Y2Zn6In (P-3m1)

The starting structure is a calculated one from the Alexandria database (agm005664908).

Method
We optimised the atoms and lattice with plane-wave r2SCAN in our DFT code, keeping the symmetry. We then ran the hybrid HSE06 (our DFT code) on the result. For comparison we relaxed it with PBEsol (our DFT code) and the machine-learned potential PET-MAD-S 1.6.

Computing times, on virtual CPUs of a shared Intel Xeon server
Method | k-points | One run
r2SCAN (our DFT code) | 7×7×6 | 1.7 min on 1 CPU
r2SCAN (GPAW) | 7×7×6 | not given
PBEsol (our DFT code) | 7×7×6 | 78 s on 1 CPU
r2SCAN+SOC (our DFT code) | 7×7×6 | 2 min on 2 CPUs
HSE06 (our DFT code) | 7×7×6 | 98 s on 8 CPUs
HISS (our DFT code) | 7×7×6 | 1.7 min on 8 CPUs
PET-MAD-S 1.6 | n/a | under 1 s on 1 CPU
One run is the wall time to compute the 9-atom cell from scratch, at fixed geometry with those k-points, plus any analysis of its bands, orbitals and charges, which differs between methods.

HSE06 tends to make a metal's bands too wide and its moments too large, so a GGA is often nearer to measurement. The density of states is a broadened average over interpolated bands, and can be 20% or more from the value at the Fermi level itself.

Structure
The crystal is trigonal (P-3m1). Its primitive cell in extended XYZ format, in Å:
9
Lattice="5.7588 0 0 -2.8794 4.9873 0 0 0 5.837" pbc="T T T"
Zn -1.294 4.072 3.801
Zn 4.173 0.916 2.036
Zn 0 1.831 3.801
Zn 2.879 3.156 2.036
Zn 1.294 4.072 3.801
Zn 1.586 0.916 2.036
Y 0 3.325 0.884
Y 2.879 1.662 4.953
In 0 0 0

Properties
Property | r2SCAN | HSE06 | PBEsol | PET-MAD-S 1.6
Formation energy (eV/atom) | −0.354 | n/a | −0.324 | −0.394
Volume per atom (Å³) | 18.63 | n/a | 18.15 | 18.56
Bulk modulus (GPa) | n/a | n/a | 82 | 71
Density of states at E_F (states/eV per atom) | 0.55 | 0.49 | 0.58 | n/a
Highest phonon at Γ (cm⁻¹) | n/a | n/a | 209 | 202

It has no band gap in r2SCAN, and the states at the Fermi level are mainly Y d and Zn p. It has none in HSE06 or HISS either.

Stability
At 0 K, PET-MAD-S 1.6 finds no imaginary vibration in a supercell of 72 atoms.